Relaxed structures: Ti

In pure Ti, every Ti atom was replaced by Al or Hg. Each began in the structure of Ti, and the atoms and the lattice relaxed within its symmetry.

Ti (P6/mmm), relaxed in MS2 (GPAW):
{"group": "P6/mmm", "cell": {"a": 4.564, "c": 2.815}, "sites": [["Ti", "1a", 0, 0, 0], ["Ti", "2d", "1/3", "2/3", 0.5]]}

Al (P6/mmm), unstable to distortion according to a learned potential, relaxed in PBE (Quantum ESPRESSO):
{"group": "P6/mmm", "cell": {"a": 4.642, "c": 2.759}, "sites": [["Al", "1a", 0, 0, 0], ["Al", "2d", "1/3", "2/3", 0.5]]}

Hg (P6/mmm), relaxed in LDA (GPAW):
{"group": "P6/mmm", "cell": {"a": 5.159, "c": 2.971}, "sites": [["Hg", "1a", 0, 0, 0], ["Hg", "2d", "1/3", "2/3", 0.5]]}

Hg (P6/mmm), relaxed in MS2 (GPAW):
{"group": "P6/mmm", "cell": {"a": 5.211, "c": 3.039}, "sites": [["Hg", "1a", 0, 0, 0], ["Hg", "2d", "1/3", "2/3", 0.5]]}
